Computed properties of K2InBiIBr5 (P1)

K2InBiIBr5 was derived from K2InBiBr6 (R3) by replacing 16.7% of the Br by I in an ordered pattern.

How was it computed?
Structure relaxed by HSE06 in a DFT program. Relaxed separately: r2SCAN and the machine-learned potential PET-OMat-S.

Computing times, on virtual CPUs of a shared Intel Xeon server
Method | k-points | One run
HSE06 | 2×2×2 | 2.7 min on 1 CPU
r2SCAN | 4×4×4 | 3.5 min on 2 CPUs
PET-OMat-S | n/a | under 1 s on 1 CPU
One run is the wall time to compute the 10-atom cell from scratch, at fixed geometry with those k-points, plus any analysis of its bands, orbitals and charges, which differs between methods. Semilocal runs correct the energies, forces and stresses of HSE06 for a coarse k-mesh, and a single run's time leaves them out.

Spin-orbit coupling is left out of the properties listed below, though the crystal holds Bi and I. The formation energy's elemental references include the Br2 molecule and the I2 molecule. The HSE06 k-mesh is coarse, which can put its gap about 0.05 eV off.

Where are the atoms?
The crystal is triclinic (P1). Its primitive cell in extended XYZ format, in Å:
10
Lattice="4.1045 2.5464 7.2031 -3.9373 2.4763 7.1299 0.0225 -4.6881 7.0541" pbc="T T T"
K -3.907 2.485 7.195
K -0.101 0.173 10.825
I 3.318 0.367 11.874
Br -1.378 -2.648 12.008
Br -1.404 2.984 12.135
Br 1.339 -1.774 8.271
Br -2.196 -0.134 8.207
Br 0.985 2.204 8.297
In 0.151 0.166 16.948
Bi 0.098 0.143 6.491

K has 5 Br at 3.29 to 3.52 and 1 I at 3.58 to 3.60 Å; In has 5 Br at 3.20 to 3.44 and 1 I at 3.46 Å; Bi has 5 Br at 2.86 to 2.90 and 1 I at 3.08 Å.

What does the calculation predict?
Property | HSE06 | r2SCAN | PET-OMat-S
Band gap (eV) | 2.39 | 1.89 | n/a
Formation energy (eV/atom) | −1.245 | −1.354 | −1.248
Volume per atom (Å³) | 41.26 | 40.29 | 41.90
Bulk modulus (GPa) | n/a | n/a | 12
Harmonic-mean electron mass (m_e) | n/a | 0.431 | n/a

In HSE06 the gap is direct.

What is known of its stability?
At 0 K, HSE06 finds no imaginary vibration at the zone centre.